Relaxed structures: Ta6CN2

In Ta6CN2, a fraction x of the Ta atoms was replaced by Nb. Every composition used one cell of 9 atoms with 6 of these sites, and the atoms and the lattice relaxed.

Ta4Nb2CN2 (C2), relaxed in PBE (VASP):
{"group": "C2", "cell": {"a": 5.354, "b": 9.25, "c": 4.965, "beta": 90.02}, "sites": [["C", "2a", 0, 0.999, 0], ["N", "2b", 0, 0.3348, 0.5], ["N", "2b", 0, 0.6657, 0.5], ["Nb", "4c", 0.1665, 0.1672, 0.7515], ["Ta", "4c", 0.1654, 0.5002, 0.7531], ["Ta", "4c", 0.167, 0.8328, 0.7496]]}

Ta2Nb4CN2 (C2), relaxed in PBE (VASP):
{"group": "C2", "cell": {"a": 5.342, "b": 9.273, "c": 4.973, "beta": 90.04}, "sites": [["C", "2a", 0, 0.001, 0], ["N", "2b", 0, 0.3319, 0.5], ["N", "2b", 0, 0.6676, 0.5], ["Nb", "4c", 0.1655, 0.4998, 0.2507], ["Nb", "4c", 0.1676, 0.8327, 0.2475], ["Ta", "4c", 0.168, 0.1673, 0.2494]]}

TaNb5CN2 (Cm), relaxed in PBE (VASP):
{"group": "Cm", "cell": {"a": 5.354, "b": 9.254, "c": 4.977, "beta": 90.04}, "sites": [["C", "2a", 0.001, 0, 0.9997], ["N", "4b", 0.4997, 0.1655, 0.4993], ["Nb", "2a", 0.1647, 0.5, 0.7529], ["Nb", "4b", 0.167, 0.1677, 0.7497], ["Nb", "4b", 0.3329, 0.3327, 0.2502], ["Ta", "2a", 0.3349, 0, 0.2489]]}

Nb6CN2 (P-31m), relaxed in PBE (VASP):
{"group": "P-31m", "cell": {"a": 5.349, "c": 4.981}, "sites": [["C", "1a", 0, 0, 0], ["N", "2d", "1/3", "2/3", 0.5], ["Nb", "6k", 0, 0.3351, 0.7501]]}
